Relaxed structures: Ba2AlBiO6

In Ba2AlBiO6, a fraction x of the Ba atoms was replaced by Pb. Every composition used one cell of 10 atoms with 2 of these sites, and the atoms and the lattice relaxed.

Ba2AlBiO6 (Fm-3m), relaxed in SG4 (VASP):
{"group": "Fm-3m", "cell": {"a": 8.102}, "sites": [["Al", "4b", 0, 0, 0.5], ["Ba", "8c", 0.25, 0.25, 0.25], ["Bi", "4a", 0, 0, 0], ["O", "24e", 0, 0, 0.2605]]}

Ba2AlBiO6 (Fm-3m), relaxed in BLYP+D3(BJ) (SIESTA):
{"group": "Fm-3m", "cell": {"a": 8.259}, "sites": [["Al", "4b", 0, 0, 0.5], ["Ba", "8c", 0.25, 0.25, 0.25], ["Bi", "4a", 0, 0, 0], ["O", "24e", 0, 0, 0.2631]]}

BaPbAlBiO6 (F-43m), unstable to distortion according to a learned potential, relaxed in PBEsol (VASP):
{"group": "F-43m", "cell": {"a": 8.049}, "sites": [["Al", "4b", 0, 0, 0.5], ["Ba", "4c", 0.25, 0.25, 0.25], ["Bi", "4a", 0, 0, 0], ["O", "24f", 0, 0, 0.2608], ["Pb", "4d", 0.25, 0.25, 0.75]]}

BaPbAlBiO6 (F-43m), unstable to distortion according to a learned potential, relaxed in r2SCAN (VASP):
{"group": "F-43m", "cell": {"a": 8.066}, "sites": [["Al", "4b", 0, 0, 0.5], ["Ba", "4c", 0.25, 0.25, 0.25], ["Bi", "4a", 0, 0, 0], ["O", "24f", 0, 0, 0.2604], ["Pb", "4d", 0.25, 0.25, 0.75]]}

BaPbAlBiO6 (F-43m), unstable to distortion according to a learned potential, relaxed in SG4 (VASP):
{"group": "F-43m", "cell": {"a": 8.044}, "sites": [["Al", "4b", 0, 0, 0.5], ["Ba", "4c", 0.25, 0.25, 0.25], ["Bi", "4a", 0, 0, 0], ["O", "24f", 0, 0, 0.2609], ["Pb", "4d", 0.25, 0.25, 0.75]]}

BaPbAlBiO6 (F-43m), unstable to distortion according to a learned potential, relaxed in BLYP+D3(BJ) (SIESTA):
{"group": "F-43m", "cell": {"a": 8.204}, "sites": [["Al", "4b", 0, 0, 0.5], ["Ba", "4c", 0.25, 0.25, 0.25], ["Bi", "4a", 0, 0, 0], ["O", "24f", 0, 0, 0.2634], ["Pb", "4d", 0.25, 0.25, 0.75]]}

Pb2AlBiO6 (Fm-3m), unstable to distortion according to a learned potential, relaxed in SG4 (VASP):
{"group": "Fm-3m", "cell": {"a": 7.982}, "sites": [["Al", "4b", 0, 0, 0.5], ["Bi", "4a", 0, 0, 0], ["O", "24e", 0, 0, 0.2611], ["Pb", "8c", 0.25, 0.25, 0.25]]}

Pb2AlBiO6 (Fm-3m), unstable to distortion according to a learned potential, relaxed in BLYP+D3(BJ) (SIESTA):
{"group": "Fm-3m", "cell": {"a": 8.138}, "sites": [["Al", "4b", 0, 0, 0.5], ["Bi", "4a", 0, 0, 0], ["O", "24e", 0, 0, 0.2636], ["Pb", "8c", 0.25, 0.25, 0.25]]}
